Relaxed structures: CsGeTaS5

Biaxial strain was applied to CsGeTaS5 in the (001) plane. Positive strain is tensile. The atoms and the rest of the lattice relaxed, so that the only stress is the imposed one.

CsGeTaS5 (P-1), +1.2% biaxial strain in the (001) plane, relaxed in r2SCAN (VASP):
{"group": "P-1", "cell": {"a": 7.171, "b": 7.564, "c": 9.347, "alpha": 67.26, "beta": 77.9, "gamma": 73.99}, "sites": [["Cs", "2i", 0.0904, 0.3585, 0.3119], ["Ge", "2i", 0.482, 0.6988, 0.3723], ["S", "2i", 0.0682, 0.7872, 0.9668], ["S", "2i", 0.2005, 0.8687, 0.2868], ["S", "2i", 0.2749, 0.1491, 0.7081], ["S", "2i", 0.4301, 0.2322, 0.9991], ["S", "2i", 0.4356, 0.6075, 0.6359], ["Ta", "2i", 0.2623, 0.9679, 0.9944]]}

CsGeTaS5 (P-1), +1.2% biaxial strain in the (001) plane, relaxed in PBEsol (GPAW):
{"group": "P-1", "cell": {"a": 7.025, "b": 7.355, "c": 9.279, "alpha": 67.97, "beta": 76.98, "gamma": 73.04}, "sites": [["Cs", "2i", 0.1, 0.3649, 0.308], ["Ge", "2i", 0.4788, 0.7026, 0.3723], ["S", "2i", 0.0719, 0.7814, 0.9626], ["S", "2i", 0.1869, 0.8745, 0.2874], ["S", "2i", 0.2815, 0.1291, 0.7071], ["S", "2i", 0.4237, 0.6133, 0.6389], ["S", "2i", 0.424, 0.2449, 0.9847], ["Ta", "2i", 0.2595, 0.9753, 0.9955]]}

CsGeTaS5 (P-1), +2.4% biaxial strain in the (001) plane, relaxed in r2SCAN (VASP):
{"group": "P-1", "cell": {"a": 7.257, "b": 7.651, "c": 9.283, "alpha": 67.03, "beta": 77.89, "gamma": 73.98}, "sites": [["Cs", "2i", 0.0874, 0.3589, 0.3109], ["Ge", "2i", 0.4825, 0.6981, 0.3727], ["S", "2i", 0.0688, 0.791, 0.9661], ["S", "2i", 0.2037, 0.8697, 0.2881], ["S", "2i", 0.2734, 0.1558, 0.7071], ["S", "2i", 0.4324, 0.2273, 0.0028], ["S", "2i", 0.4393, 0.6031, 0.6387], ["Ta", "2i", 0.2629, 0.9666, 0.9939]]}

CsGeTaS5 (P-1), +2.4% biaxial strain in the (001) plane, relaxed in PBEsol (GPAW):
{"group": "P-1", "cell": {"a": 7.108, "b": 7.44, "c": 9.208, "alpha": 67.72, "beta": 77.12, "gamma": 73.02}, "sites": [["Cs", "2i", 0.095, 0.3655, 0.308], ["Ge", "2i", 0.48, 0.702, 0.3726], ["S", "2i", 0.0713, 0.7852, 0.9625], ["S", "2i", 0.1909, 0.8767, 0.2884], ["S", "2i", 0.2779, 0.1378, 0.7054], ["S", "2i", 0.4251, 0.2396, 0.9893], ["S", "2i", 0.4288, 0.6087, 0.6417], ["Ta", "2i", 0.2609, 0.9717, 0.9949]]}

CsGeTaS5 (P-1), +3.6% biaxial strain in the (001) plane, relaxed in r2SCAN (VASP):
{"group": "P-1", "cell": {"a": 7.342, "b": 7.741, "c": 9.218, "alpha": 66.77, "beta": 77.87, "gamma": 73.97}, "sites": [["Cs", "2i", 0.0847, 0.359, 0.3096], ["Ge", "2i", 0.4832, 0.6975, 0.3731], ["S", "2i", 0.0697, 0.7948, 0.9652], ["S", "2i", 0.207, 0.8708, 0.2897], ["S", "2i", 0.2719, 0.1622, 0.7063], ["S", "2i", 0.435, 0.2225, 0.0063], ["S", "2i", 0.4431, 0.5984, 0.6416], ["Ta", "2i", 0.2634, 0.9657, 0.9935]]}

CsGeTaS5 (P-1), +3.6% biaxial strain in the (001) plane, relaxed in PBEsol (GPAW):
{"group": "P-1", "cell": {"a": 7.192, "b": 7.527, "c": 9.142, "alpha": 67.44, "beta": 77.18, "gamma": 73.02}, "sites": [["Cs", "2i", 0.0912, 0.3652, 0.3076], ["Ge", "2i", 0.4808, 0.7015, 0.3731], ["S", "2i", 0.0709, 0.789, 0.9624], ["S", "2i", 0.1945, 0.8784, 0.2896], ["S", "2i", 0.2756, 0.1452, 0.7039], ["S", "2i", 0.4268, 0.2343, 0.9934], ["S", "2i", 0.4333, 0.6037, 0.6447], ["Ta", "2i", 0.2618, 0.9694, 0.9944]]}

CsGeTaS5 (P-1), +3.6% biaxial strain in the (001) plane, other dimensions held, relaxed in r2SCAN (VASP):
{"group": "P-1", "cell": {"a": 7.341, "b": 7.743, "c": 9.474, "alpha": 66.77, "beta": 77.46, "gamma": 73.99}, "sites": [["Cs", "2i", 0.0898, 0.3578, 0.3074], ["Ge", "2i", 0.4825, 0.6952, 0.3699], ["S", "2i", 0.0695, 0.7965, 0.9644], ["S", "2i", 0.2073, 0.8644, 0.2846], ["S", "2i", 0.2738, 0.1612, 0.7135], ["S", "2i", 0.4341, 0.223, 0.005], ["S", "2i", 0.4398, 0.6078, 0.6313], ["Ta", "2i", 0.2639, 0.9655, 0.994]]}

CsGeTaS5 (P-1), +3.6% biaxial strain in the (001) plane, other dimensions held, relaxed in PBEsol (GPAW):
{"group": "P-1", "cell": {"a": 7.191, "b": 7.529, "c": 9.424, "alpha": 67.44, "beta": 76.37, "gamma": 73.04}, "sites": [["Cs", "2i", 0.0992, 0.3638, 0.3025], ["Ge", "2i", 0.4789, 0.6988, 0.3696], ["S", "2i", 0.0707, 0.7919, 0.9605], ["S", "2i", 0.1937, 0.8701, 0.2851], ["S", "2i", 0.2812, 0.1402, 0.7121], ["S", "2i", 0.4262, 0.2354, 0.99], ["S", "2i", 0.4278, 0.6139, 0.6338], ["Ta", "2i", 0.262, 0.97, 0.9953]]}
